ZrGa2Ge (P4/mmm)

This crystal was modelled from ZrGa2Al (P4/mmm) by replacing Al by Ge.

Structure relaxed by PBEsol in our DFT code. Relaxed separately: the hybrid HSE06 (our DFT code).

Computing times, on virtual CPUs of a shared AMD EPYC server
Method | k-points | One run
PBEsol (our DFT code) | 8×8×9 | 17 s on 1 CPU
r2SCAN (our DFT code) | 8×8×9 | 25 s on 1 CPU
MS-B86bl (VASP) | 8×8×9 | not given
HSE06 (our DFT code) | 7×7×7 | 36 s on 2 CPUs
One run is the wall time to compute the 4-atom cell from scratch, at fixed geometry with those k-points, plus any analysis of its bands, orbitals and charges, which differs between methods.

The plasma energy is the unscreened one, from the bands' slopes on the Fermi surface, which was sampled on a fine grid of its own, and not on the k-mesh. It is not the plasmon's energy, which is shifted by transitions between bands. Among metals that have been measured, Drude fits to optical data mostly come within 10% of such values for simple and noble metals. They are up to about 40% lower for transition metals and their compounds, and lower still for strongly correlated ones. The mean over directions is a root mean square. The resistivity is only the part that phonons cause in a perfect, ordered crystal, by the Boltzmann equation with harmonic phonons and no thermal expansion. In tests, half of 74 compounds measured 1.1 to 2 times r2SCAN's value, or 1.2 to 2.1 times PBEsol's, in part from their defects. A quarter measured more, carbides often several times as much, and a few about a third less than was computed. The mean over directions is the inverse of the mean conductivity, and is near a polycrystal's value. HSE06 tends to make a metal's bands too wide and its moments too large, so a GGA is often nearer to measurement.

Property | Method and value
Formation energy (eV/atom) | PBEsol gives −0.429, HSE06 gives −0.388
Volume per atom (Å³) | PBEsol gives 17.11, HSE06 gives 17.45
Resistivity from phonons at 300 K (mean over directions), in μΩ cm | PBEsol gives 29.4
Drude plasma energy (mean over directions), in eV | PBEsol gives 7.05

It has no band gap in PBEsol. It has none in HSE06 either.

At 0 K, PBEsol finds no imaginary vibration in a supercell of 108 atoms, though r2SCAN in our DFT code finds an imaginary vibration in a supercell of 108 atoms, which may only come from too few k-points.

data_ZrGa2Ge
_symmetry_space_group_name_H-M 'P4/mmm'
_symmetry_Int_Tables_number 123
_cell_length_a 4.03
_cell_length_b 4.03
_cell_length_c 4.214
_cell_angle_alpha 90
_cell_angle_beta 90
_cell_angle_gamma 90
loop_
_atom_site_label
_atom_site_fract_x
_atom_site_fract_y
_atom_site_fract_z
Ge1 0.5 0.5 0
Ga1 0 0.5 0.5
Zr1 0 0 0